Relaxed structures: LaSb2FeO6

In LaSb2FeO6, one Sb atom in 6 (site 1 of 2) was replaced by Sn or Pb. All runs used one cell of 30 atoms, in which the atoms and the lattice relaxed.

Sn substituting for Sb (site 1 of 2) in LaSb2FeO6 (R3), 1 in 6, spin-polarized, relaxed in PBEsol (VASP) (doubtful):
30
Lattice="-5.8241 0 0 -2.912 5.0438 0 0 0 -14.4266" pbc="T T T"
Sb -2.913 5.042 -14.283
Fe -2.913 1.679 -13.723
O -1.653 0.353 -12.946
O -4.691 1.252 -12.946
O -2.394 3.433 -12.946
Sb -5.825 3.361 -11.755
La -2.913 5.042 -11.085
O -6.499 2.033 -10.336
O -4.338 3.441 -10.336
O -6.638 4.608 -10.336
Sb -2.913 1.679 -9.319
Fe -5.825 3.361 -8.764
O -2.424 0.111 -7.989
O -4.515 2.04 -7.989
O -1.799 2.887 -7.989
Sn -2.913 5.042 -7.196
La -2.913 1.679 -6.057
O -6.428 1.65 -5.517
O -4.042 3.694 -5.517
O -7.005 4.738 -5.517
Sb -5.825 3.361 -4.504
Fe -2.913 5.042 -4.066
O -5.276 1.821 -3.246
O -7.432 3.655 -3.246
O -4.766 4.605 -3.246
Sb -2.913 1.679 -2.32
La -5.825 3.361 -1.271
O -3.693 0.415 -0.884
O -1.427 1.636 -0.884
O -3.618 2.987 -0.884
